ZrSc2Al9 (P-3m1)

This crystal was built from ScAl3 (Pm-3m) by replacing 33.3% of the Sc by Zr in an ordered pattern.

VASP relaxed the cell in r2SCAN, with PBE PAW potentials (Al, Sc_sv, Zr_sv), a 450 eV cutoff, Gaussian smearing of 0.1 eV. A copy was also relaxed with the machine-learned potential PET-OMAD-S.

Computing times, on virtual CPUs of a shared Intel Xeon server
Method | k-points | One run
r2SCAN (VASP) | 6×6×5 | 4 min on 1 CPU
MS-B86bl (VASP) | 6×6×5 | 4.7 min on 1 CPU
revTPSS (VASP) | 6×6×5 | 5.5 min on 2 CPUs
HSE06 (VASP) | 6×6×6 | 15 min on 16 CPUs
HSEsol (VASP) | 6×6×6 | 18 min on 16 CPUs
PET-OMAD-S | n/a | under 1 s on 1 CPU
One run is the wall time to compute the 12-atom cell from scratch, at fixed geometry with those k-points, plus any analysis of its bands, orbitals and charges, which differs between methods. HSE06 (VASP) takes its exact exchange from every second k-point along each axis. HSEsol (VASP) takes its exact exchange from every second k-point along each axis.

The thermal expansion is from quasi-harmonic theory to first order, for the perfect crystal. Against 74 measured crystals, r2SCAN's mean coefficient was typically 10% off, and one time in ten 30% or more. PBEsol's was no worse, at 9% and 21%. The phonons were computed in supercells, with k-meshes of their own and a smearing of 0.3 eV. The learned potential's expansion is only a rough guide: typically 10% off PBEsol's, and at times a third or more. A metal's electrons add a small part, which the learned potential leaves out. The heat capacity is that of harmonic phonons and any free electrons at the static lattice, with the work of expansion. Against 65 measured crystals, the heat capacity in r2SCAN or PBEsol was typically 1.5% off, and one time in ten 5% or more.

The crystal is trigonal (P-3m1). Its primitive cell in POSCAR format:
ZrSc2Al9
1.0
4.0834 0 4.0834
0 4.0834 4.0834
-4.0837 -4.0837 4.0837
Al Zr Sc
9 1 2
Direct
0 0.5 0
0.3352 0.8324 0.3335
0.6648 0.1676 0.6665
0.5 0 0
0.8324 0.3352 0.3335
0.1676 0.6648 0.6665
0.1676 0.1676 0.6665
0.5 0.5 0
0.8324 0.8324 0.3335
0 0 0
0.3333 0.3333 0.3332
0.6667 0.6667 0.6668

Method | Formation energy (eV/atom) | Volume per atom (Å³) | Mean linear thermal expansion coefficient at 300 K (10⁻⁶/K) | Heat capacity at constant pressure at 300 K (J/(K·mol of atoms))
r2SCAN | −0.498 | 17.02 | 11.3 | 22.6
PET-OMAD-S | −0.478 | 16.87 | 14.7 | 22.9

It has no band gap in r2SCAN, and the states at the Fermi level are mainly Sc d and Al p. It has none in HSE06 or HSEsol either.

At 0 K, r2SCAN finds no imaginary vibration at the zone centre.